Eu2Cu2In (Immm)

This crystal was modelled from Ba2Cu2In (Immm) by replacing Ba by Eu.

Method
The geometry is from PBEsol (420 eV cutoff) under symmetry constraints. Values from the hybrid HSE06 follow a separate relaxation.

Computing times, on virtual CPUs of a shared Intel Xeon server
Method | k-points | One run
PBEsol | 11×11×11 | 2.5 min on 2 CPUs
r2SCAN | 11×11×11 | 2 min on 4 CPUs
HSE12s | 9×9×9 | 2 min on 16 CPUs
HSE06 | 9×9×9 | 1.8 min on 16 CPUs
One run is the wall time to compute the 5-atom cell from scratch, at fixed geometry with those k-points, plus any analysis of its bands, orbitals and charges, which differs between methods.

PBEsol: Without U the 4f levels lie too near the Fermi level. HSE06: An open 4f shell can settle in one of several states, which need not be the lowest. HSE06 tends to make a metal's bands too wide and its moments too large, so a GGA is often nearer to measurement. Bulk Eu2Cu2In was computed with parallel spins. At its relaxed geometry under PBEsol, the lower of two antiparallel starts ends within 15 meV per magnetic atom, so the true order is left open.

Structure
The crystal is orthorhombic (Immm). Its primitive cell in JSON:
{"lattice_angstrom": [[-2.2071, 2.874, 4.3671], [2.2071, -2.874, 4.3671], [2.2071, 2.874, -4.3671]], "species": ["Cu", "Cu", "In", "Eu", "Eu"], "fractional": [[0.2862, 0.0, 0.2862], [0.7138, 0.0, 0.7138], [0.0, 0.5, 0.5], [0.2962, 0.2962, 0.0], [0.7038, 0.7038, 0.0]]}

Properties
Method | Formation energy (eV/atom) | Spin moment per atom (μB) | Volume per atom (Å³) | Bulk modulus (GPa)
PBEsol | −0.299 | 2.79 | 22.16 | 56
HSE06 | −0.266 | 2.89 | 25.14 | n/a

It has no band gap in PBEsol, and the states at the Fermi level are mainly Eu f. It has none in HSE12s or HSE06 either.

Stability
At 0 K, PBEsol finds no imaginary vibration at the zone centre.